Relaxed structures: NaLiNb2O6

In NaLiNb2O6, one Li atom in 4 was replaced by Mg, Mn or Zn. All runs used one cell of 40 atoms, in which the atoms and the lattice relaxed.

Mn substituting for Li in NaLiNb2O6 (R3), 1 in 4, spin-polarized, relaxed in PBEsol (VASP):
{"group": "R3", "cell": {"a": 10.693, "c": 13.766}, "sites": [["Li", "9b", 0.0041, 0.5015, 0.2169], ["Mn", "3a", 0, 0, 0.2237], ["Na", "3a", 0, 0, 0.7402], ["Na", "9b", 0, 0.4995, 0.7423], ["Nb", "3a", 0, 0, 0.0042], ["Nb", "3a", 0, 0, 0.5039], ["Nb", "9b", 0.0046, 0.5032, 0.5066], ["Nb", "9b", 0.1672, 0.3362, 0.336], ["O", "9b", 0.0327, 0.8645, 0.9299], ["O", "9b", 0.0328, 0.3656, 0.9292], ["O", "9b", 0.0462, 0.6711, 0.4324], ["O", "9b", 0.0468, 0.1709, 0.4327], ["O", "9b", 0.1235, 0.4531, 0.4314], ["O", "9b", 0.1423, 0.6673, 0.93], ["O", "9b", 0.1616, 0.0426, 0.1001], ["O", "9b", 0.1659, 0.1359, 0.597]]}

Zn substituting for Li in NaLiNb2O6 (R3), 1 in 4, spin-polarized, relaxed in PBEsol (VASP):
{"group": "R3", "cell": {"a": 10.666, "c": 13.763}, "sites": [["Li", "9b", 0.0029, 0.5005, 0.2178], ["Na", "3a", 0, 0, 0.7413], ["Na", "9b", 0.0002, 0.4991, 0.7421], ["Nb", "3a", 0, 0, 0.0051], ["Nb", "3a", 0, 0, 0.5045], ["Nb", "9b", 0.0041, 0.5031, 0.5065], ["Nb", "9b", 0.1664, 0.3353, 0.3361], ["O", "9b", 0, 0.8144, 0.2627], ["O", "9b", 0.0321, 0.8631, 0.9292], ["O", "9b", 0.0321, 0.3647, 0.9292], ["O", "9b", 0.0453, 0.6713, 0.432], ["O", "9b", 0.0463, 0.171, 0.4336], ["O", "9b", 0.1229, 0.4528, 0.4311], ["O", "9b", 0.1626, 0.0427, 0.0984], ["O", "9b", 0.1667, 0.1371, 0.5976], ["Zn", "3a", 0, 0, 0.2258]]}
